Relaxed structures: Na4Ag2PSb

In Na4Ag2PSb, every Ag atom was replaced by Li, Cu, In or Au. Each began in the structure of Na4Ag2PSb, and the atoms and the lattice relaxed within its symmetry.

Na4Ag2PSb (Amm2), relaxed in HSE12s (our DFT code):
{"group": "Amm2", "cell": {"a": 5.706, "b": 8.996, "c": 7.586}, "sites": [["Ag", "4c", 0.2524, 0, 0.6732], ["Na", "4d", 0, 0.1713, 0.0043], ["Na", "4e", 0.5, 0.1808, 0.2881], ["P", "2b", 0.5, 0, 0.9371], ["Sb", "2a", 0, 0, 0.3719]]}

Na4Ag2PSb (Amm2), relaxed in optB88-vdW (SIESTA):
{"group": "Amm2", "cell": {"a": 5.71, "b": 8.928, "c": 7.546}, "sites": [["Ag", "4c", 0.2521, 0, 0.673], ["Na", "4d", 0, 0.1741, 0.9986], ["Na", "4e", 0.5, 0.1834, 0.2951], ["P", "2b", 0.5, 0, 0.9454], ["Sb", "2a", 0, 0, 0.3612]]}

Na4Li2PSb (Amm2), relaxed in PBEsol (our DFT code):
{"group": "Amm2", "cell": {"a": 5.473, "b": 8.901, "c": 7.752}, "sites": [["Li", "4c", 0.2582, 0, 0.6718], ["Na", "4d", 0, 0.1661, 0.0131], ["Na", "4e", 0.5, 0.1767, 0.2805], ["P", "2b", 0.5, 0, 0.9239], ["Sb", "2a", 0, 0, 0.3856]]}

Na4Li2PSb (Amm2), relaxed in HSE12s (our DFT code):
{"group": "Amm2", "cell": {"a": 5.483, "b": 8.943, "c": 7.807}, "sites": [["Li", "4c", 0.2589, 0, 0.672], ["Na", "4d", 0, 0.1648, 0.0135], ["Na", "4e", 0.5, 0.1759, 0.2798], ["P", "2b", 0.5, 0, 0.9211], ["Sb", "2a", 0, 0, 0.3885]]}

Na4Li2PSb (Amm2), relaxed in optB88-vdW (SIESTA):
{"group": "Amm2", "cell": {"a": 5.517, "b": 8.94, "c": 7.831}, "sites": [["Li", "4c", 0.2573, 0, 0.6711], ["Na", "4d", 0, 0.1666, 0.0126], ["Na", "4e", 0.5, 0.1773, 0.2822], ["P", "2b", 0.5, 0, 0.9245], ["Sb", "2a", 0, 0, 0.3841]]}

Na4Cu2PSb (Amm2), relaxed in r2SCAN (our DFT code):
{"group": "Amm2", "cell": {"a": 5.317, "b": 8.991, "c": 7.333}, "sites": [["Cu", "4c", 0.2557, 0, 0.6773], ["Na", "4d", 0, 0.167, 0.0001], ["Na", "4e", 0.5, 0.1823, 0.2867], ["P", "2b", 0.5, 0, 0.9216], ["Sb", "2a", 0, 0, 0.3902]]}

Na4Cu2PSb (Amm2), relaxed in HSE12s (our DFT code):
{"group": "Amm2", "cell": {"a": 5.407, "b": 9.0, "c": 7.38}, "sites": [["Cu", "4c", 0.2574, 0, 0.6759], ["Na", "4d", 0, 0.1668, 0.0023], ["Na", "4e", 0.5, 0.1809, 0.2854], ["P", "2b", 0.5, 0, 0.9221], ["Sb", "2a", 0, 0, 0.3909]]}

Na4Cu2PSb (Amm2), relaxed in optB88-vdW (SIESTA):
{"group": "Amm2", "cell": {"a": 5.371, "b": 8.936, "c": 7.325}, "sites": [["Cu", "4c", 0.2558, 0, 0.6769], ["Na", "4d", 0, 0.17, 0.9989], ["Na", "4e", 0.5, 0.1831, 0.2892], ["P", "2b", 0.5, 0, 0.9291], ["Sb", "2a", 0, 0, 0.3811]]}

Na4In2PSb (Amm2), relaxed in PBEsol (our DFT code):
{"group": "Amm2", "cell": {"a": 5.648, "b": 8.96, "c": 8.123}, "sites": [["In", "4c", 0.25, 0, 0.672], ["Na", "4d", 0, 0.1771, 0.9993], ["Na", "4e", 0.5, 0.1793, 0.2991], ["P", "2b", 0.5, 0, 0.9681], ["Sb", "2a", 0, 0, 0.3313]]}

Na4In2PSb (Amm2), relaxed in HSE12s (our DFT code):
{"group": "Amm2", "cell": {"a": 5.643, "b": 9.02, "c": 8.336}, "sites": [["In", "4c", 0.25, 0, 0.6728], ["Na", "4d", 0, 0.174, 0.0019], ["Na", "4e", 0.5, 0.1761, 0.2977], ["P", "2b", 0.5, 0, 0.9583], ["Sb", "2a", 0, 0, 0.337]]}

Na4In2PSb (Amm2), relaxed in optB88-vdW (SIESTA):
{"group": "Amm2", "cell": {"a": 5.786, "b": 8.916, "c": 8.319}, "sites": [["In", "4c", 0.2505, 0, 0.6718], ["Na", "4d", 0, 0.1774, 0.9981], ["Na", "4e", 0.5, 0.1796, 0.2999], ["P", "2b", 0.5, 0, 0.9743], ["Sb", "2a", 0, 0, 0.3264]]}

Na4Au2PSb (Amm2), relaxed in PBEsol (our DFT code):
{"group": "Amm2", "cell": {"a": 5.718, "b": 8.984, "c": 7.222}, "sites": [["Au", "4c", 0.2509, 0, 0.6759], ["Na", "4d", 0, 0.1756, 0.9938], ["Na", "4e", 0.5, 0.1835, 0.2986], ["P", "2b", 0.5, 0, 0.9403], ["Sb", "2a", 0, 0, 0.3633]]}

Na4Au2PSb (Amm2), relaxed in HSE12s (our DFT code):
{"group": "Amm2", "cell": {"a": 5.836, "b": 9.032, "c": 7.281}, "sites": [["Au", "4c", 0.252, 0, 0.6761], ["Na", "4d", 0, 0.1743, 0.9963], ["Na", "4e", 0.5, 0.1829, 0.2944], ["P", "2b", 0.5, 0, 0.9374], ["Sb", "2a", 0, 0, 0.3691]]}

Na4Au2PSb (Amm2), relaxed in optB88-vdW (SIESTA):
{"group": "Amm2", "cell": {"a": 5.879, "b": 8.928, "c": 7.229}, "sites": [["Au", "4c", 0.2514, 0, 0.6754], ["Na", "4d", 0, 0.1782, 0.9896], ["Na", "4e", 0.5, 0.1846, 0.3039], ["P", "2b", 0.5, 0, 0.9483], ["Sb", "2a", 0, 0, 0.3542]]}

Na4In2PSb (Amm2), held on the lattice of Na4Ag2PSb, relaxed in r2SCAN (our DFT code):
{"group": "Amm2", "cell": {"a": 5.645, "b": 8.954, "c": 7.562}, "sites": [["In", "4c", 0.2504, 0, 0.6709], ["Na", "4d", 0, 0.1834, 0.9908], ["Na", "4e", 0.5, 0.1823, 0.3078], ["P", "2b", 0.5, 0, 0.9823], ["Sb", "2a", 0, 0, 0.3188]]}

Na4In2PSb (Amm2), held on the lattice of Na4Ag2PSb, relaxed in PBEsol (our DFT code):
{"group": "Amm2", "cell": {"a": 5.628, "b": 8.955, "c": 7.449}, "sites": [["In", "4c", 0.2506, 0, 0.6708], ["Na", "4d", 0, 0.1865, 0.9884], ["Na", "4e", 0.5, 0.1844, 0.3104], ["P", "2b", 0.5, 0, 0.987], ["Sb", "2a", 0, 0, 0.314]]}

Na4In2PSb (Amm2), held on the lattice of Na4Ag2PSb, relaxed in HSE12s (our DFT code):
{"group": "Amm2", "cell": {"a": 5.711, "b": 8.995, "c": 7.582}, "sites": [["In", "4c", 0.2499, 0, 0.6719], ["Na", "4d", 0, 0.1831, 0.992], ["Na", "4e", 0.5, 0.1807, 0.3066], ["P", "2b", 0.5, 0, 0.9778], ["Sb", "2a", 0, 0, 0.3214]]}

Na4In2PSb (Amm2), held on the lattice of Na4Ag2PSb, relaxed in optB88-vdW (SIESTA):
{"group": "Amm2", "cell": {"a": 5.716, "b": 8.927, "c": 7.543}, "sites": [["In", "4c", 0.2512, 0, 0.6695], ["Na", "4d", 0, 0.1863, 0.985], ["Na", "4e", 0.5, 0.1856, 0.3139], ["P", "2b", 0.5, 0, 0.9947], ["Sb", "2a", 0, 0, 0.3086]]}
